Relaxed structures: Ti4AlN3

The amount of Cu in Ti4AlN3 was varied, by putting it in place of one Ti atom (6-fold site) in cells of 48 and 16 atoms. In each cell the atoms and the lattice relaxed.

Cu substituting for Ti (6-fold site) in Ti4AlN3 (P63/mmc), 4.17% Cu, relaxed in r2SCAN (our DFT code):
{"group": "P31m", "cell": {"a": 5.17, "c": 23.383}, "sites": [["Al", "1a", 0, 0, 0.2507], ["Al", "2b", "1/3", "2/3", 0.2496], ["Al", "3c", 0, 0.3332, 0.7501], ["Cu", "1a", 0, 0, 0.0529], ["N", "1a", 0, 0, 0.6054], ["N", "1a", 0, 0, 0.8939], ["N", "2b", "1/3", "2/3", 0.6052], ["N", "2b", "1/3", "2/3", 0.8948], ["N", "3c", 0, 0.333, 0.395], ["N", "3c", 0, 0.3443, 0.1065], ["N", "3c", 0, 0.6562, 0.9976], ["N", "3c", 0, 0.6668, 0.5001], ["Ti", "1a", 0, 0, 0.4464], ["Ti", "2b", "1/3", "2/3", 0.0543], ["Ti", "2b", "1/3", "2/3", 0.4465], ["Ti", "3c", 0, 0.3287, 0.9472], ["Ti", "3c", 0, 0.3333, 0.5539], ["Ti", "3c", 0, 0.6659, 0.8454], ["Ti", "3c", 0, 0.6663, 0.3461], ["Ti", "3c", 0, 0.6664, 0.6543], ["Ti", "3c", 0, 0.6765, 0.1537]]}

Cu substituting for Ti (6-fold site) in Ti4AlN3 (P63/mmc), 4.17% Cu, relaxed in PBEsol (our DFT code):
{"group": "P31m", "cell": {"a": 5.143, "c": 23.228}, "sites": [["Al", "1a", 0, 0, 0.2506], ["Al", "2b", "1/3", "2/3", 0.2496], ["Al", "3c", 0, 0.3333, 0.7501], ["Cu", "1a", 0, 0, 0.0528], ["N", "1a", 0, 0, 0.6056], ["N", "1a", 0, 0, 0.8936], ["N", "2b", "1/3", "2/3", 0.6055], ["N", "2b", "1/3", "2/3", 0.8947], ["N", "3c", 0, 0.333, 0.3948], ["N", "3c", 0, 0.3433, 0.1067], ["N", "3c", 0, 0.6575, 0.9979], ["N", "3c", 0, 0.6668, 0.5001], ["Ti", "1a", 0, 0, 0.4464], ["Ti", "2b", "1/3", "2/3", 0.0539], ["Ti", "2b", "1/3", "2/3", 0.4466], ["Ti", "3c", 0, 0.3284, 0.9472], ["Ti", "3c", 0, 0.3333, 0.5539], ["Ti", "3c", 0, 0.6658, 0.8459], ["Ti", "3c", 0, 0.6663, 0.3465], ["Ti", "3c", 0, 0.6664, 0.6539], ["Ti", "3c", 0, 0.6763, 0.1532]]}

Cu substituting for Ti (6-fold site) in Ti4AlN3 (P63/mmc), 4.17% Cu, relaxed in BEEF-vdW (VASP):
{"group": "P31m", "cell": {"a": 5.202, "c": 23.465}, "sites": [["Al", "1a", 0, 0, 0.7492], ["Al", "2b", "1/3", "2/3", 0.7503], ["Al", "3c", 0, 0.6668, 0.25], ["Cu", "1a", 0, 0, 0.9472], ["N", "1a", 0, 0, 0.1067], ["N", "1a", 0, 0, 0.3942], ["N", "2b", "1/3", "2/3", 0.1057], ["N", "2b", "1/3", "2/3", 0.3944], ["N", "3c", 0, 0.3332, 0.4999], ["N", "3c", 0, 0.3444, 0.0025], ["N", "3c", 0, 0.6552, 0.8929], ["N", "3c", 0, 0.667, 0.6053], ["Ti", "1a", 0, 0, 0.5537], ["Ti", "2b", "1/3", "2/3", 0.5535], ["Ti", "2b", "1/3", "2/3", 0.9457], ["Ti", "3c", 0, 0.3234, 0.8458], ["Ti", "3c", 0, 0.3336, 0.3454], ["Ti", "3c", 0, 0.3337, 0.6541], ["Ti", "3c", 0, 0.3342, 0.155], ["Ti", "3c", 0, 0.6667, 0.446], ["Ti", "3c", 0, 0.6716, 0.0531]]}

Cu substituting for Ti (6-fold site) in Ti4AlN3 (P63/mmc), 4.17% Cu, relaxed in r2SCAN+rVV10 (our DFT code):
{"group": "P31m", "cell": {"a": 5.161, "c": 23.343}, "sites": [["Al", "1a", 0, 0, 0.2506], ["Al", "2b", "1/3", "2/3", 0.2496], ["Al", "3c", 0, 0.3333, 0.7501], ["Cu", "1a", 0, 0, 0.0532], ["N", "1a", 0, 0, 0.6054], ["N", "1a", 0, 0, 0.8939], ["N", "2b", "1/3", "2/3", 0.6052], ["N", "2b", "1/3", "2/3", 0.8949], ["N", "3c", 0, 0.333, 0.395], ["N", "3c", 0, 0.3442, 0.1065], ["N", "3c", 0, 0.6564, 0.9977], ["N", "3c", 0, 0.6667, 0.5001], ["Ti", "1a", 0, 0, 0.4464], ["Ti", "2b", "1/3", "2/3", 0.0542], ["Ti", "2b", "1/3", "2/3", 0.4465], ["Ti", "3c", 0, 0.3285, 0.9472], ["Ti", "3c", 0, 0.3333, 0.5539], ["Ti", "3c", 0, 0.666, 0.8453], ["Ti", "3c", 0, 0.6664, 0.346], ["Ti", "3c", 0, 0.6665, 0.6544], ["Ti", "3c", 0, 0.6763, 0.1538]]}

Cu substituting for Ti (6-fold site) in Ti4AlN3 (P63/mmc), 12.5% Cu, relaxed in r2SCAN (our DFT code):
16
Lattice="3.0035 0 0 -1.5017 2.5999 -0.0959 0 -0.8536 23.7211" pbc="T T T"
Cu -0.012 2.48 0.902
N 1.49 -0.05 2.899
Ti 1.49 1.713 3.631
Al -0.012 0.934 6.034
Ti 1.49 1.883 8.235
N 1.49 0.191 9.434
Ti -0.012 1.102 10.609
N 1.49 2.015 11.821
Ti 1.49 0.329 13.139
N -0.012 1.239 14.306
Ti -0.012 -0.453 15.505
Al 1.49 0.497 17.715
Ti -0.012 -0.288 19.96
N -0.012 1.488 21.044
Ti 1.49 0.671 22.372
N -0.012 -0.159 23.461

Cu substituting for Ti (6-fold site) in Ti4AlN3 (P63/mmc), 12.5% Cu, relaxed in PBEsol (our DFT code):
16
Lattice="2.9872 0 0 -1.4936 2.5856 -0.0959 0 -0.855 23.5434" pbc="T T T"
Cu -0.012 2.459 0.878
N 1.482 -0.054 2.862
Ti 1.482 1.7 3.597
Al -0.012 0.924 5.982
Ti 1.482 1.869 8.178
N 1.482 0.186 9.355
Ti -0.012 1.093 10.528
N 1.482 2.001 11.731
Ti 1.482 0.324 13.037
N -0.012 1.23 14.204
Ti -0.012 -0.453 15.381
Al 1.482 0.491 17.587
Ti -0.012 -0.289 19.829
N -0.012 1.477 20.891
Ti 1.482 0.665 22.206
N -0.012 -0.16 23.311

Cu substituting for Ti (6-fold site) in Ti4AlN3 (P63/mmc), 12.5% Cu, relaxed in r2SCAN+rVV10 (our DFT code):
16
Lattice="2.9975 0 0 -1.4987 2.5943 -0.096 0 -0.8538 23.6754" pbc="T T T"
Cu -0.012 2.469 0.898
N 1.487 -0.051 2.889
Ti 1.487 1.708 3.623
Al -0.012 0.93 6.019
Ti 1.487 1.877 8.216
N 1.487 0.189 9.414
Ti -0.012 1.099 10.587
N 1.487 2.01 11.798
Ti 1.487 0.327 13.113
N -0.012 1.236 14.278
Ti -0.012 -0.452 15.477
Al 1.487 0.495 17.683
Ti -0.012 -0.288 19.923
N -0.012 1.485 21.007
Ti 1.487 0.669 22.331
N -0.012 -0.158 23.423
